Relaxed structures: Sc8As3Se4

The amount of S in Sc8As3Se4 was varied, by putting it in place of one Se atom (site 1 of 3) in cells of 30 and 15 atoms. In each cell the atoms and the lattice relaxed.

Sc8As3Se4 (C2/m), relaxed in r2SCAN+D3(BJ)-ATM:
{"group": "C2/m", "cell": {"a": 10.768, "b": 10.78, "c": 7.607, "beta": 134.82}, "sites": [["As", "2a", 0, 0, 0], ["As", "4f", 0.25, 0.25, 0.5], ["Sc", "4g", 0, 0.2451, 0], ["Sc", "4h", 0, 0.2483, 0.5], ["Sc", "4i", 0.2434, 0, 0.4942], ["Sc", "4i", 0.246, 0, 0.9992], ["Se", "2b", 0, 0.5, 0], ["Se", "2d", 0, 0.5, 0.5], ["Se", "4e", 0.25, 0.25, 0]]}

Sc8As3Se4 (C2/m), relaxed in HSE06:
{"group": "C2/m", "cell": {"a": 10.781, "b": 10.796, "c": 7.62, "beta": 134.82}, "sites": [["As", "2a", 0, 0, 0], ["As", "4f", 0.25, 0.25, 0.5], ["Sc", "4g", 0, 0.2449, 0], ["Sc", "4h", 0, 0.249, 0.5], ["Sc", "4i", 0.2433, 0, 0.494], ["Sc", "4i", 0.2468, 0, 0.0012], ["Se", "2b", 0, 0.5, 0], ["Se", "2d", 0, 0.5, 0.5], ["Se", "4e", 0.25, 0.25, 0]]}

Sc8As3Se4 (C2/m), relaxed in HSE12s:
{"group": "C2/m", "cell": {"a": 10.779, "b": 10.794, "c": 7.617, "beta": 134.8}, "sites": [["As", "2a", 0, 0, 0], ["As", "4f", 0.25, 0.25, 0.5], ["Sc", "4g", 0, 0.245, 0], ["Sc", "4h", 0, 0.2485, 0.5], ["Sc", "4i", 0.2429, 0, 0.4939], ["Sc", "4i", 0.2463, 0, 0], ["Se", "2b", 0, 0.5, 0], ["Se", "2d", 0, 0.5, 0.5], ["Se", "4e", 0.25, 0.25, 0]]}

S substituting for Se (site 1 of 3) in Sc8As3Se4 (C2/m), 12.5% S, relaxed in r2SCAN:
{"group": "C2/m", "cell": {"a": 10.809, "b": 10.798, "c": 10.781, "beta": 90.25}, "sites": [["As", "2a", 0, 0, 0], ["As", "2d", 0, 0.5, 0.5], ["As", "4e", 0.25, 0.25, 0], ["As", "4f", 0.25, 0.25, 0.5], ["S", "2c", 0, 0, 0.5], ["Sc", "4g", 0, 0.2446, 0], ["Sc", "4h", 0, 0.2496, 0.5], ["Sc", "4i", 0.0002, 0.5, 0.2547], ["Sc", "4i", 0.0008, 0, 0.2528], ["Sc", "4i", 0.2468, 0, 0.0029], ["Sc", "4i", 0.2484, 0, 0.4964], ["Sc", "8j", 0.2499, 0.2484, 0.2505], ["Se", "2b", 0, 0.5, 0], ["Se", "4i", 0.2495, 0, 0.7494], ["Se", "8j", 0.0001, 0.2501, 0.7499]]}

S substituting for Se (site 1 of 3) in Sc8As3Se4 (C2/m), 12.5% S, relaxed in PBEsol:
{"group": "C2/m", "cell": {"a": 10.686, "b": 10.676, "c": 10.66, "beta": 90.21}, "sites": [["As", "2a", 0, 0, 0], ["As", "2d", 0, 0.5, 0.5], ["As", "4e", 0.25, 0.25, 0], ["As", "4f", 0.25, 0.25, 0.5], ["S", "2c", 0, 0, 0.5], ["Sc", "4g", 0, 0.2455, 0], ["Sc", "4h", 0, 0.2481, 0.5], ["Sc", "4i", 0.0001, 0, 0.7462], ["Sc", "4i", 0.0009, 0.5, 0.254], ["Sc", "4i", 0.2474, 0, 0.0022], ["Sc", "4i", 0.2475, 0, 0.4972], ["Sc", "8j", 0.25, 0.251, 0.7495], ["Se", "2b", 0, 0.5, 0], ["Se", "4i", 0.2496, 0, 0.7495], ["Se", "8j", 0, 0.2501, 0.25]]}

S substituting for Se (site 1 of 3) in Sc8As3Se4 (C2/m), 12.5% S, relaxed in r2SCAN+D3(BJ)-ATM:
{"group": "C2/m", "cell": {"a": 10.758, "b": 10.747, "c": 10.731, "beta": 90.26}, "sites": [["As", "2a", 0, 0, 0], ["As", "2d", 0, 0.5, 0.5], ["As", "4e", 0.25, 0.25, 0], ["As", "4f", 0.25, 0.25, 0.5], ["S", "2c", 0, 0, 0.5], ["Sc", "4g", 0, 0.2449, 0], ["Sc", "4h", 0, 0.2493, 0.5], ["Sc", "4i", 0.0004, 0.5, 0.7455], ["Sc", "4i", 0.0014, 0, 0.2529], ["Sc", "4i", 0.247, 0, 0.0035], ["Sc", "4i", 0.2482, 0, 0.4959], ["Sc", "8j", 0.2499, 0.2478, 0.2505], ["Se", "2b", 0, 0.5, 0], ["Se", "4i", 0.2495, 0, 0.7494], ["Se", "8j", 0.0001, 0.2501, 0.7499]]}

S substituting for Se (site 1 of 3) in Sc8As3Se4 (C2/m), 12.5% S, relaxed in HSE06:
{"group": "C2/m", "cell": {"a": 10.775, "b": 10.759, "c": 10.748, "beta": 90.24}, "sites": [["As", "2a", 0, 0, 0], ["As", "2d", 0, 0.5, 0.5], ["As", "4e", 0.25, 0.25, 0], ["As", "4f", 0.25, 0.25, 0.5], ["S", "2c", 0, 0, 0.5], ["Sc", "4g", 0, 0.2447, 0], ["Sc", "4h", 0, 0.2493, 0.5], ["Sc", "4i", 0.0004, 0, 0.253], ["Sc", "4i", 0.0006, 0.5, 0.2546], ["Sc", "4i", 0.2469, 0, 0.0034], ["Sc", "4i", 0.2483, 0, 0.4961], ["Sc", "8j", 0.25, 0.2482, 0.2505], ["Se", "2b", 0, 0.5, 0], ["Se", "4i", 0.2495, 0, 0.7495], ["Se", "8j", 0.0001, 0.2501, 0.75]]}

S substituting for Se (site 1 of 3) in Sc8As3Se4 (C2/m), 12.5% S, relaxed in HSE12s:
{"group": "C2/m", "cell": {"a": 10.774, "b": 10.758, "c": 10.746, "beta": 90.26}, "sites": [["As", "2a", 0, 0, 0], ["As", "2d", 0, 0.5, 0.5], ["As", "4e", 0.25, 0.25, 0], ["As", "4f", 0.25, 0.25, 0.5], ["S", "2c", 0, 0, 0.5], ["Sc", "4g", 0, 0.2448, 0], ["Sc", "4h", 0, 0.2493, 0.5], ["Sc", "4i", 0, 0.5, 0.7455], ["Sc", "4i", 0.001, 0, 0.2529], ["Sc", "4i", 0.2468, 0, 0.0038], ["Sc", "4i", 0.2484, 0, 0.4957], ["Sc", "8j", 0.2499, 0.2477, 0.2505], ["Se", "2b", 0, 0.5, 0], ["Se", "4i", 0.2495, 0, 0.7495], ["Se", "8j", 0.0001, 0.2501, 0.75]]}

S substituting for Se (site 1 of 3) in Sc8As3Se4 (C2/m), 25% S, relaxed in r2SCAN:
15
Lattice="5.3523 0 -5.3763 -5.3742 -5.3802 -0.0108 -5.3742 5.3802 -0.0108" pbc="T T T"
Sc 2.649 0 -5.371
Sc -2.698 -2.709 -2.699
As -0.011 -2.69 -2.694
Sc -5.428 0 -2.688
Se -2.698 0 -2.699
Sc 0.032 0 -2.709
Sc -2.698 2.709 -2.699
As -0.011 2.69 -2.694
Sc -5.374 -2.692 -0.011
Se -2.687 -2.69 -0.005
Sc -8.045 0 -0.027
S -5.374 0 -0.011
As 0 0 0
Sc -5.374 2.692 -0.011
Se -2.687 2.69 -0.005

S substituting for Se (site 1 of 3) in Sc8As3Se4 (C2/m), 25% S, relaxed in PBEsol:
15
Lattice="5.2944 0 -5.3161 -5.314 -5.319 -0.0086 -5.314 5.319 -0.0086" pbc="T T T"
Sc 2.611 0 -5.319
Sc -2.667 -2.671 -2.667
As -0.01 -2.659 -2.662
Se -2.667 0 -2.667
Sc 0.026 0 -2.687
Sc -2.667 2.671 -2.667
As -0.01 2.659 -2.662
Sc -5.36 0 -2.647
Se -2.657 -2.659 -0.004
Sc -5.314 -2.645 -0.009
Sc -7.945 0 -0.015
S -5.314 0 -0.009
As 0 0 0
Sc -5.314 2.645 -0.009
Se -2.657 2.659 -0.004

S substituting for Se (site 1 of 3) in Sc8As3Se4 (C2/m), 25% S, relaxed in r2SCAN+D3(BJ)-ATM:
15
Lattice="5.3272 0 -5.3505 -5.3494 -5.3547 -0.0111 -5.3494 5.3547 -0.0111" pbc="T T T"
Sc 2.634 0 -5.339
Sc -2.686 -2.702 -2.686
As -0.011 -2.677 -2.681
Sc -5.408 0 -2.675
Se -2.686 0 -2.686
Sc 0.037 0 -2.698
Sc -2.686 2.702 -2.686
As -0.011 2.677 -2.681
Sc -5.349 -2.676 -0.011
Se -2.675 -2.677 -0.006
Sc -8.006 0 -0.034
S -5.349 0 -0.011
As 0 0 0
Sc -5.349 2.676 -0.011
Se -2.675 2.677 -0.006

S substituting for Se (site 1 of 3) in Sc8As3Se4 (C2/m), 25% S, relaxed in HSE06:
15
Lattice="5.3343 0 -5.3601 -5.3558 -5.3621 -0.0104 -5.3558 5.3621 -0.0104" pbc="T T T"
Sc 2.638 0 -5.358
Sc -2.689 -2.698 -2.69
As -0.011 -2.681 -2.685
Sc -5.415 0 -2.679
Se -2.689 0 -2.69
Sc 0.038 0 -2.702
Sc -2.689 2.698 -2.69
As -0.011 2.681 -2.685
Sc -5.356 -2.681 -0.01
Se -2.678 -2.681 -0.005
Sc -8.015 0 -0.023
S -5.356 0 -0.01
As 0 0 0
Sc -5.356 2.681 -0.01
Se -2.678 2.681 -0.005

S substituting for Se (site 1 of 3) in Sc8As3Se4 (C2/m), 25% S, relaxed in HSE12s:
15
Lattice="5.3324 0 -5.3591 -5.3546 -5.3611 -0.0111 -5.3546 5.3611 -0.0111" pbc="T T T"
Sc 2.637 0 -5.351
Sc -2.688 -2.704 -2.691
As -0.011 -2.681 -2.685
Sc -5.418 0 -2.68
Se -2.688 0 -2.691
Sc 0.041 0 -2.702
Sc -2.688 2.704 -2.691
As -0.011 2.681 -2.685
Sc -5.355 -2.68 -0.011
Se -2.677 -2.681 -0.006
Sc -8.013 0 -0.03
S -5.355 0 -0.011
As 0 0 0
Sc -5.355 2.68 -0.011
Se -2.677 2.681 -0.006
